Relaxed structures: Mg3SnSi2O8

In Mg3SnSi2O8, every Mg atom was replaced by Zn or Cd. Each began in the structure of Mg3SnSi2O8, and the atoms and the lattice relaxed within its symmetry.

Mg3SnSi2O8 (C2/m), relaxed in PBEsol (GPAW):
{"group": "C2/m", "cell": {"a": 11.537, "b": 5.882, "c": 4.981, "beta": 94.43}, "sites": [["Mg", "2a", 0, 0, 0], ["Mg", "4f", 0.25, 0.25, 0.5], ["O", "4i", 0.1837, 0.5, 0.7403], ["O", "4i", 0.2008, 0, 0.7454], ["O", "8j", 0.1051, 0.2711, 0.1818], ["Si", "4i", 0.1732, 0.5, 0.0671], ["Sn", "2d", 0, 0.5, 0.5]]}

Mg3SnSi2O8 (C2/m), relaxed in r2SCAN (VASP):
{"group": "C2/m", "cell": {"a": 11.675, "b": 5.832, "c": 4.95, "beta": 95.14}, "sites": [["Mg", "2a", 0, 0, 0], ["Mg", "4f", 0.25, 0.25, 0.5], ["O", "4i", 0.1837, 0.5, 0.7415], ["O", "4i", 0.2043, 0, 0.7437], ["O", "8j", 0.1055, 0.2714, 0.178], ["Si", "4i", 0.1723, 0.5, 0.0663], ["Sn", "2d", 0, 0.5, 0.5]]}

Zn3SnSi2O8 (C2/m), unstable to distortion according to a learned potential, relaxed in PBEsol (GPAW):
{"group": "C2/m", "cell": {"a": 12.279, "b": 5.698, "c": 5.033, "beta": 94.58}, "sites": [["O", "4i", 0.1743, 0.5, 0.7431], ["O", "4i", 0.2207, 0, 0.7488], ["O", "8j", 0.0963, 0.2627, 0.1745], ["Si", "4i", 0.1597, 0.5, 0.065], ["Sn", "2d", 0, 0.5, 0.5], ["Zn", "2a", 0, 0, 0], ["Zn", "4f", 0.25, 0.25, 0.5]]}

Zn3SnSi2O8 (C2/m), unstable to distortion according to a learned potential, relaxed in r2SCAN (VASP):
{"group": "C2/m", "cell": {"a": 12.385, "b": 5.688, "c": 5.022, "beta": 94.64}, "sites": [["O", "4i", 0.1742, 0.5, 0.7441], ["O", "4i", 0.2232, 0, 0.7512], ["O", "8j", 0.0969, 0.2648, 0.17], ["Si", "4i", 0.1597, 0.5, 0.0633], ["Sn", "2d", 0, 0.5, 0.5], ["Zn", "2a", 0, 0, 0], ["Zn", "4f", 0.25, 0.25, 0.5]]}

Cd3SnSi2O8 (C2/m), relaxed in PBEsol (GPAW) (doubtful: two programs disagree under PBEsol):
{"group": "C2/m", "cell": {"a": 11.39, "b": 6.337, "c": 5.314, "beta": 91.39}, "sites": [["Cd", "2a", 0, 0, 0], ["Cd", "4f", 0.25, 0.25, 0.5], ["O", "4i", 0.1734, 0.5, 0.7596], ["O", "4i", 0.1962, 0, 0.7856], ["O", "8j", 0.1014, 0.2887, 0.187], ["Si", "4i", 0.1711, 0.5, 0.0688], ["Sn", "2d", 0, 0.5, 0.5]]}

Cd3SnSi2O8 (C2/m), relaxed in r2SCAN (VASP) (doubtful: two programs disagree under PBEsol):
{"group": "C2/m", "cell": {"a": 11.422, "b": 6.388, "c": 5.319, "beta": 91.43}, "sites": [["Cd", "2a", 0, 0, 0], ["Cd", "4f", 0.25, 0.25, 0.5], ["O", "4i", 0.1741, 0.5, 0.7623], ["O", "4i", 0.1967, 0, 0.7888], ["O", "8j", 0.1031, 0.2926, 0.1846], ["Si", "4i", 0.1719, 0.5, 0.0679], ["Sn", "2d", 0, 0.5, 0.5]]}

Cd3SnSi2O8 (C2/m), held on the lattice of Mg3SnSi2O8, relaxed in HSE06 (VASP):
{"group": "C2/m", "cell": {"a": 11.776, "b": 5.825, "c": 4.952, "beta": 95.15}, "sites": [["Cd", "2a", 0, 0, 0], ["Cd", "4f", 0.25, 0.25, 0.5], ["O", "4i", 0.1665, 0.5, 0.7447], ["O", "4i", 0.2002, 0, 0.8032], ["O", "8j", 0.1017, 0.2818, 0.1852], ["Si", "4i", 0.1682, 0.5, 0.064], ["Sn", "2d", 0, 0.5, 0.5]]}

Cd3SnSi2O8 (C2/m), held on the lattice of Mg3SnSi2O8, relaxed in PBEsol (GPAW):
{"group": "C2/m", "cell": {"a": 11.535, "b": 5.882, "c": 4.981, "beta": 94.42}, "sites": [["Cd", "2a", 0, 0, 0], ["Cd", "4f", 0.25, 0.25, 0.5], ["O", "4i", 0.1689, 0.5, 0.7451], ["O", "4i", 0.1944, 0, 0.7988], ["O", "8j", 0.1007, 0.2803, 0.1874], ["Si", "4i", 0.1703, 0.5, 0.0666], ["Sn", "2d", 0, 0.5, 0.5]]}

Cd3SnSi2O8 (C2/m), held on the lattice of Mg3SnSi2O8, relaxed in r2SCAN (VASP):
{"group": "C2/m", "cell": {"a": 11.677, "b": 5.832, "c": 4.95, "beta": 95.14}, "sites": [["Cd", "2a", 0, 0, 0], ["Cd", "4f", 0.25, 0.25, 0.5], ["O", "4i", 0.1673, 0.5, 0.7447], ["O", "4i", 0.1973, 0, 0.8044], ["O", "8j", 0.1018, 0.2823, 0.1845], ["Si", "4i", 0.1695, 0.5, 0.0639], ["Sn", "2d", 0, 0.5, 0.5]]}
